Trigonal Ca2PtSe from first principles

This crystal was modelled from Ba2PtSe (R-3m) by replacing Ba by Ca.

The geometry is from r2SCAN (VASP, 520 eV cutoff) under symmetry constraints. Single-point runs followed with the hybrid HSE06 (VASP).

Computing times, on virtual CPUs of a shared Intel Xeon server
Method | k-points | One run
r2SCAN (VASP) | 7×7×7 | not given
mBJ (VASP) | 7×7×7 | not given
TASK (GPAW) | 7×7×7 | 11 min on 2 CPUs
HSE06 (VASP) | 4×4×4 | not given
DD-RSH-CAM (VASP) | 4×4×4 | not given
One run is the wall time to compute the 4-atom cell from scratch, at fixed geometry with those k-points, plus any analysis of its bands, orbitals and charges, which differs between methods. One run of DD-RSH-CAM (VASP) leaves out the run for its permittivity.

Spin-orbit coupling is left out of the gap, though the crystal holds Pt. A mobility here is the drift mobility that phonons alone allow, with no impurities, defects or alloy disorder; a Hall mobility can be 0.6 to 2 times that. It is from the Boltzmann equation at the r2SCAN geometry, with bands fitted to a separate HSE06 run and spin–orbit coupling added. The phonons and couplings are PBEsol's, as the program for them takes no meta-GGA. The phonons are adjusted to match the speeds of sound and zone-centre vibrations of r2SCAN (VASP), and PBEsol's permittivity is lowered by a rule tuned to measured ones. In tests with r2SCAN the mobility was 0.7 to 1.2 times the highest measured one for the purest crystals (Si, Ge, GaAs and InP). Across 33 crystals this ratio was typically 1.3, as it was with PBEsol, and between 0.8 and 5 in four cases out of five. A change of under about 10% can be numerical. For holes, two kinds of valley lie so close in energy that HSE06's usual error could change the mobility greatly.

{"space_group": "R-3m (No. 166, hexagonal axes)", "abc_angstrom": [4.141, 4.141, 20.588], "angles": [90, 90, 120], "sites": [["Se", "3b", 0, 0, 0.5], ["Ca", "6c", 0, 0, 0.2505], ["Pt", "3a", 0, 0, 0]]}

Property | Method and value
Band gap (eV) | r2SCAN gives 1.16, HSE06 gives 1.39
Formation energy (eV/atom) | r2SCAN gives −1.485
Volume per atom (Å³) | r2SCAN gives 25.48
Electron mobility at 300 K (mean over directions), in cm²/(V s) | r2SCAN gives 299

In r2SCAN the gap is indirect; the valence edge is mainly Pt d and Se p; the conduction edge is mainly Pt p and Ca d. PBEsol in the program Quantum ESPRESSO disagrees on the band gap, giving 0.75 eV. TASK in the program GPAW disagrees on the band gap, giving 1.79 eV.

At 0 K, r2SCAN finds no imaginary vibration at the zone centre.